Orthorhombic Mn4FeCo3 from first principles

Mn4FeCo3 was built from Mn4FeNi3 (P2/m; itself made from NiMn by substitution) by replacing Ni by Co.

How was it computed?
We optimised the atoms and lattice with plane-wave PBEsol in VASP, keeping the symmetry. For comparison we relaxed it with the machine-learned potential SevenNet-l3i5.

Computing times, on virtual CPUs of a shared AMD EPYC server
Method | k-points | One run
PBEsol (VASP) | 9×12×5 | not given
r2SCAN (VASP) | 9×12×5 | not given
SevenNet-l3i5 | n/a | under 1 s on 1 CPU
PBEsol+DMFT (w2dynamics) | 12×10×4 | 13 min on 16 CPUs
One run is the wall time to compute the 8-atom cell from scratch, at fixed geometry with those k-points, plus any analysis of its bands, orbitals and charges, which differs between methods. DMFT's k-points and times are for primitive cells, which can have fewer atoms, and one run covers its bands and all the iterations of its loop.

The formation energy's elemental references include antiferromagnetic fcc Mn. The density of states is a broadened average over interpolated bands, and can be 20% or more from the value at the Fermi level itself. Bulk Mn4FeCo3 was computed with parallel spins. At its relaxed geometry under PBEsol, one antiparallel start ends about 325 meV per magnetic atom higher, and no other order was tried.

Where are the atoms?
The crystal is orthorhombic (Pmmm). Its primitive cell in JSON:
{"lattice_angstrom": [[3.9654, 0.0, -0.0002], [0.0, -2.7902, 0.0], [-0.0003, 0.0, -7.9319]], "species": ["Mn", "Mn", "Mn", "Mn", "Fe", "Co", "Co", "Co"], "fractional": [[0.0, 0.0, 0.7475], [0.5, 0.0, 0.5], [0.0, 0.0, 0.2525], [0.5, 0.0, 0.0], [0.0, 0.5, 0.5], [0.5, 0.5, 0.7497], [0.5, 0.5, 0.2503], [0.0, 0.5, 0.0]]}

What is known of its stability?
At 0 K, SevenNet-l3i5 finds it unstable, with imaginary vibration at the zone centre (down to 102i cm⁻¹). In PBEsol it is unstable against its elements.

What does the calculation predict?
Property | PBEsol | SevenNet-l3i5
Formation energy (eV/atom) | 0.041 | 0.042
Spin moment per atom (μB) | 1.87 | n/a
Volume per atom (Å³) | 10.97 | 10.83
Density of states at E_F (states/eV per atom) | 0.94 | n/a

It has no band gap in PBEsol, and the states at the Fermi level are mainly Mn d and Co d. r2SCAN in the program VASP disagrees on the density of states at E_F, giving 0.65 states/eV per atom. The force field MEAM has no result, as it relaxes the crystal to another structure. Dynamical mean-field theory (PBEsol+DMFT in w2dynamics; U = 7.3 eV and J = 0.88 eV on Co d; U = 6.6 eV and J = 0.82 eV on Fe d; U = 6 eV and J = 0.76 eV on Mn d) describes the paramagnet at 600 K. Such results depend on U and J. The paramagnet is a bad metal, in which d electrons of Mn scatter too strongly to form quasiparticles, so it has no mass enhancement. It has unscreened d moments of up to 3.1 μB.